Orthorhombic SrCuFeCoF8 from first principles

SrCuFeCoF8 was built from SrCuCo2F8 (Cmmm) by replacing 50% of the Co by Fe in an ordered pattern.

How was it computed?
Quantum ESPRESSO relaxed the cell in PBEsol, with GBRV 1.5 ultrasoft PBEsol pseudopotentials, cutoffs of 45 Ry for the orbitals and 360 Ry for the density, and Gaussian smearing of 0.1 eV. A copy was also relaxed with the machine-learned potential PET-OMat-S.

Computing times, on virtual CPUs of a shared Intel Xeon server
Method | k-points | One run
PBEsol (Quantum ESPRESSO) | 7×7×5 | 5.8 min on 16 CPUs
r2SCAN (VASP) | 7×7×5 | not given
TM (VASP) | 7×7×5 | not given
PET-OMat-S | n/a | under 1 s on 1 CPU
One run is the wall time to compute the 12-atom cell from scratch, at fixed geometry with those k-points, plus any analysis of its bands, orbitals and charges, which differs between methods.

PBEsol often misses the gap of magnetic compounds like this one. The spins were started parallel, and another order may lie lower.

Where are the atoms?
The crystal is orthorhombic (Cmm2). Its primitive cell in POSCAR format:
SrCuFeCoF8
1.0
3.4927 -3.6276 0
3.4927 3.6276 0
0 0 6.3195
F Fe Co Cu Sr
8 1 1 1 1
Direct
0.6691 0.3309 0.0059
0.3309 0.6691 0.0059
0.6951 0.3049 0.4947
0.3049 0.6951 0.4947
0.2213 0.2213 0.2775
0.7781 0.7781 0.7215
0.7787 0.7787 0.2775
0.2219 0.2219 0.7215
0.5 0.5 0.2732
0.5 0.5 0.7294
0 0 0.5009
0 0 0.9973

What is known of its stability?
At 0 K, PET-OMat-S finds a vibration that is very soft or unstable. Its PBEsol energy of mixing from SrCuCo2F8 and SrCuFe2F8 in the Cmmm structure is −3 meV/atom.

What does the calculation predict?
Formation energy (eV/atom): PBEsol gives −2.224
Spin moment per atom (μB): PBEsol gives 0.67
Volume per atom (Å³): PBEsol gives 13.34, PET-OMat-S gives 14.16

It has no band gap in PBEsol, and the states at the Fermi level are mainly Co d, Fe d and Cu d. The hybrid HSE06 in the program VASP has no result, as it failed a test of convergence. PBEsol+DMFT in the program w2dynamics has no result, as it moved more charge than its fixed density allows.